Crystal record: BaTa2Se6 (P-31m)

BaTa2Se6 was modelled from BaTa2O6 (P-31m) by replacing O by Se.

The geometry is from HSE06 (our DFT code, 420 eV cutoff) under symmetry constraints. Single-point runs followed with v2-sregTM (VASP). Values from r2SCAN (our DFT code) and the machine-learned potential SevenNet-l3i5 follow a separate relaxation.

Computing times, on virtual CPUs of a shared AMD EPYC server
Method | k-points | One run
HSE06 (our DFT code) | 5×5×4 | 64 s on 4 CPUs
r2SCAN (our DFT code) | 5×5×4 | 66 s on 1 CPU
v2-sregTM (VASP) | 5×5×4 | not given
TPSS (VASP) | 5×5×4 | not given
HSE12s (our DFT code) | 3×3×3 | 57 s on 2 CPUs
SevenNet-l3i5 | n/a | under 1 s on 1 CPU
One run is the wall time to compute the 9-atom cell from scratch, at fixed geometry with those k-points, plus any analysis of its bands, orbitals and charges, which differs between methods. Semilocal runs correct the energies, forces and stresses of HSE12s (our DFT code) for a coarse k-mesh, and a single run's time leaves them out.

A machine-learned potential finds that this structure, once disturbed, distorts and gains at least 6 meV per atom. v2-sregTM is a simplified and regularised form of Tao and Mo's meta-GGA. v2-sregTM typically makes a semiconductor's gap 0.9 eV too narrow.

The crystal is trigonal (P-31m). Its primitive cell in POSCAR format:
BaTa2Se6
1.0
0 -5.8287 3.3652
0 5.8287 3.3652
-6.9493 0 0
Se Ba Ta
6 1 2
Direct
0.4023 0 0.2788
0.5977 0 0.7212
0 0.4023 0.2788
0 0.5977 0.7212
0.5977 0.5977 0.2788
0.4023 0.4023 0.7212
0 0 0
0.3333 0.6667 0.5
0.6667 0.3333 0.5

Ba has 6 Se at 3.33 Å; Ta has 6 Se at 2.56 Å.

Band gap (eV): HSE06 gives 1.77, r2SCAN gives 1.32, v2-sregTM gives 1.20
Formation energy (eV/atom): HSE06 gives −1.108, r2SCAN gives −1.142, SevenNet-l3i5 gives −1.022
Volume per atom (Å³): HSE06 gives 30.29, r2SCAN gives 30.31, SevenNet-l3i5 gives 30.18
Bulk modulus (GPa): SevenNet-l3i5 gives 33
Harmonic-mean hole mass (m_e): r2SCAN gives 0.52, v2-sregTM gives 0.52
Shear modulus (GPa): SevenNet-l3i5 gives 8
Debye temperature from elasticity (K): SevenNet-l3i5 gives 127

In HSE06 the gap is nearly direct. LDA in our DFT code disagrees on the harmonic-mean hole mass, giving 0.26 m_e. Local-orbital BLYP in the program SIESTA disagrees on the volume per atom, giving 32.80 Å³.

At 0 K, HSE06 finds it unstable, with imaginary vibration at the zone centre (down to 57i cm⁻¹).